Monoclinic In2Sb2S3Te3 from first principles

The starting structure is that of Sb2Te3 (R-3m), with 1/2 of the Te replaced by S and 1/2 of the Sb replaced by In in one ordered arrangement.

How was it computed?
Structure relaxed by r2SCAN+D3(BJ) in the program VASP. Also run on that structure: the hybrid HSE06+D3(BJ) (VASP). Relaxed separately: rev-vdW-DF2 (VASP).

Computing times, on virtual CPUs of a shared Intel Xeon server
Method | k-points | One run
r2SCAN+D3(BJ) (VASP) | 5×8×3 | not given
r2SCAN+D3(BJ) (GPAW) | 5×8×3 | 3.7 min on 8 CPUs
rev-vdW-DF2 (VASP) | 5×8×3 | not given
r2SCAN+rVV10 (VASP) | 5×8×3 | not given
MGGAC (VASP) | 5×8×3 | not given
HSE06+D3(BJ) (VASP) | 6×8×4 | not given
One run is the wall time to compute the 10-atom cell from scratch, at fixed geometry with those k-points, plus any analysis of its bands, orbitals and charges, which differs between methods. HSE06+D3(BJ) (VASP) takes its exact exchange from every second k-point along each axis.

The formation energy's elemental references include the S8 molecule. HSE06+D3(BJ) tends to make a metal's bands too wide and its moments too large, so a GGA is often nearer to measurement. The density of states is a broadened average over interpolated bands, and can be 20% or more from the value at the Fermi level itself.

Where are the atoms?
data_In2Sb2S3Te3
_symmetry_space_group_name_H-M 'Pm'
_symmetry_Int_Tables_number 6
_cell_length_a 7.031
_cell_length_b 4.04
_cell_length_c 9.955
_cell_angle_alpha 90
_cell_angle_beta 103.52
_cell_angle_gamma 90
loop_
_atom_site_label
_atom_site_fract_x
_atom_site_fract_y
_atom_site_fract_z
S1 0.7701 0 0.3497
S2 0.2902 0.5 0.3385
S3 0.7271 0.5 0.6642
In1 0.6122 0 0.7944
In2 0.4069 0 0.2181
Sb1 0.087 0.5 0.7915
Sb2 0.8929 0.5 0.2142
Te1 0.2168 0 0.6177
Te2 0.9964 0 0.0066
Te3 0.5006 0.5 0.0051

What does the calculation predict?
Property | Method and value
Formation energy (eV/atom) | r2SCAN+D3(BJ) gives −0.352, rev-vdW-DF2 gives −0.295
Volume per atom (Å³) | r2SCAN+D3(BJ) gives 27.49, rev-vdW-DF2 gives 27.58
Density of states at E_F (states/eV per atom) | r2SCAN+D3(BJ) gives 0.20, HSE06+D3(BJ) gives 0.13, rev-vdW-DF2 gives 0.22

It has no band gap in r2SCAN+D3(BJ), and the states at the Fermi level are mainly Te p and S p. It has none in HSE06+D3(BJ) either.